Relaxed structures: In2GaAl2N5

In In2GaAl2N5, every In atom was replaced by Sc, As or Y. Each began in the structure of In2GaAl2N5, and the atoms and the lattice relaxed within its symmetry.

Sc2GaAl2N5 (R3m), held on the lattice of In2GaAl2N5, relaxed in PBEsol (VASP):
{"group": "R3m", "cell": {"a": 3.277, "c": 40.595}, "sites": [["Al", "3a", 0, 0, 0.0006], ["Al", "3a", 0, 0, 0.8018], ["Ga", "3a", 0, 0, 0.1982], ["N", "3a", 0, 0, 0.0478], ["N", "3a", 0, 0, 0.2467], ["N", "3a", 0, 0, 0.4538], ["N", "3a", 0, 0, 0.6524], ["N", "3a", 0, 0, 0.8489], ["Sc", "3a", 0, 0, 0.4006], ["Sc", "3a", 0, 0, 0.5993]]}
